Relaxed structures: MgGa2S2Te2

In MgGa2S2Te2, a fraction x of the S atoms was replaced by Se. Every composition used one cell of 7 atoms with 2 of these sites, and the atoms and the lattice relaxed.

MgGa2S2Te2 (C2), relaxed in PBEsol+D3(BJ) (GPAW):
{"group": "C2", "cell": {"a": 8.073, "b": 10.492, "c": 5.66, "beta": 132.31}, "sites": [["Ga", "2a", 0, 0.4902, 0], ["Ga", "2b", 0, 0.7286, 0.5], ["Mg", "2a", 0, 0.014, 0], ["S", "4c", 0.2238, 0.622, 0.9856], ["Te", "4c", 0.2169, 0.3441, 0.4966]]}

MgGa2S2Te2 (C2), relaxed in BEEF-vdW (VASP):
{"group": "C2", "cell": {"a": 8.241, "b": 11.051, "c": 5.84, "beta": 131.96}, "sites": [["Ga", "2a", 0, 0.4931, 0], ["Ga", "2b", 0, 0.7258, 0.5], ["Mg", "2a", 0, 0.0103, 0], ["S", "4c", 0.2157, 0.6175, 0.9657], ["Te", "4c", 0.224, 0.3504, 0.4923]]}

MgGa2S2Te2 (C2), relaxed in r2SCAN+rVV10 (our DFT code):
{"group": "C2", "cell": {"a": 8.161, "b": 10.734, "c": 5.755, "beta": 132.07}, "sites": [["Ga", "2a", 0, 0.4927, 0], ["Ga", "2b", 0, 0.7259, 0.5], ["Mg", "2a", 0, 0.0119, 0], ["S", "4c", 0.2146, 0.618, 0.9672], ["Te", "4c", 0.2239, 0.3492, 0.4912]]}

MgGa2S2Te2 (C2), relaxed in LDA (SIESTA):
{"group": "C2", "cell": {"a": 8.082, "b": 10.617, "c": 5.675, "beta": 132.05}, "sites": [["Ga", "2a", 0, 0.4917, 0], ["Ga", "2b", 0, 0.7269, 0.5], ["Mg", "2a", 0, 0.0121, 0], ["S", "4c", 0.2204, 0.6219, 0.9805], ["Te", "4c", 0.2171, 0.3452, 0.4937]]}

MgGa2SeSTe2 (P1), relaxed in r2SCAN (our DFT code):
7
Lattice="4.1283 -5.5077 0.0751 4.1487 5.5223 0.0276 -4.0226 -0.0259 4.2764" pbc="T T T"
Ga 4.091 -0.081 0.057
S 2.216 1.281 0.165
Ga 2.134 2.506 2.125
Te 0.199 -1.653 2.227
Te 4.041 -1.648 2.157
Mg -3.963 0.034 4.276
Se 2.038 1.333 4.26

MgGa2SeSTe2 (P1), relaxed in PBEsol (our DFT code):
7
Lattice="4.0909 -5.4444 0.0807 4.1109 5.4588 0.037 -3.9777 -0.0243 4.2258" pbc="T T T"
Ga 4.052 -0.089 0.065
S 2.201 1.3 0.124
Te 3.954 -1.664 2.15
Ga 2.119 2.486 2.106
Te 0.256 -1.669 2.202
Mg -3.918 0.039 4.225
Se 2.022 1.352 4.264

MgGa2SeSTe2 (P1), relaxed in PBEsol+D3(BJ) (GPAW):
7
Lattice="4.052 -5.3653 0.0604 4.0684 5.3771 0.0461 -3.9429 -0.0117 4.1433" pbc="T T T"
Ga 4.011 -0.102 0.059
S 2.173 1.313 0.059
Se 5.95 1.364 0.09
Te 0.293 -1.666 2.142
Te 3.865 -1.669 2.121
Ga 2.091 2.472 2.069
Mg -3.876 0.065 4.136

MgGa2SeSTe2 (P1), relaxed in BEEF-vdW (VASP):
7
Lattice="4.1579 -5.6225 0.074 4.182 5.6399 0.0142 -4.0613 -0.0324 4.3228" pbc="T T T"
Ga 4.122 -0.08 0.05
Mg 0.064 0.048 0.002
S 2.217 1.31 0.143
Ga 2.146 2.561 2.133
Te 0.219 -1.695 2.239
Te 4.043 -1.685 2.178
Se 2.061 1.369 4.316

MgGa2SeSTe2 (P1), relaxed in r2SCAN+rVV10 (our DFT code):
7
Lattice="4.1103 -5.4634 0.0716 4.1298 5.4773 0.0356 -4.0019 -0.0211 4.2388" pbc="T T T"
Ga 4.07 -0.084 0.06
S 2.208 1.286 0.142
Te 4.003 -1.649 2.149
Ga 2.126 2.492 2.11
Te 0.22 -1.651 2.205
Mg -3.941 0.045 4.237
Se 2.031 1.333 4.249

MgGa2SeSTe2 (P1), relaxed in HSE06 (VASP):
7
Lattice="4.1236 -5.5387 0.0789 4.1467 5.5552 0.0186 -4.0223 -0.032 4.2915" pbc="T T T"
Mg 0.057 0.049 0.003
Ga 4.089 -0.078 0.055
S 2.209 1.28 0.174
Ga 2.132 2.517 2.127
Te 0.193 -1.657 2.235
Te 4.042 -1.648 2.157
Se 2.037 1.336 4.261

MgGa2SeSTe2 (P1), relaxed in LDA (SIESTA):
7
Lattice="4.0623 -5.4208 0.0725 4.0869 5.4388 0.0448 -3.9517 -0.02 4.1746" pbc="T T T"
Mg 0.066 0.062 0.003
Ga 4.017 -0.09 0.069
S 2.187 1.323 0.08
Te 3.897 -1.672 2.137
Ga 2.107 2.49 2.076
Te 0.285 -1.678 2.176
Se 2.013 1.36 4.243

MgGa2Se2Te2 (C2), relaxed in PBEsol+D3(BJ) (GPAW):
{"group": "C2", "cell": {"a": 8.173, "b": 10.982, "c": 5.773, "beta": 133.36}, "sites": [["Ga", "2a", 0, 0.4894, 0], ["Ga", "2b", 0, 0.7317, 0.5], ["Mg", "2a", 0, 0.0016, 0], ["Se", "4c", 0.2396, 0.6258, 0.0111], ["Te", "4c", 0.2154, 0.3452, 0.488]]}

MgGa2Se2Te2 (C2), relaxed in LDA (SIESTA):
{"group": "C2", "cell": {"a": 8.221, "b": 11.099, "c": 5.814, "beta": 133.16}, "sites": [["Ga", "2a", 0, 0.4898, 0], ["Ga", "2b", 0, 0.7317, 0.5], ["Mg", "2a", 0, 0.0004, 0], ["Se", "4c", 0.2361, 0.6252, 0.005], ["Te", "4c", 0.216, 0.3462, 0.4858]]}
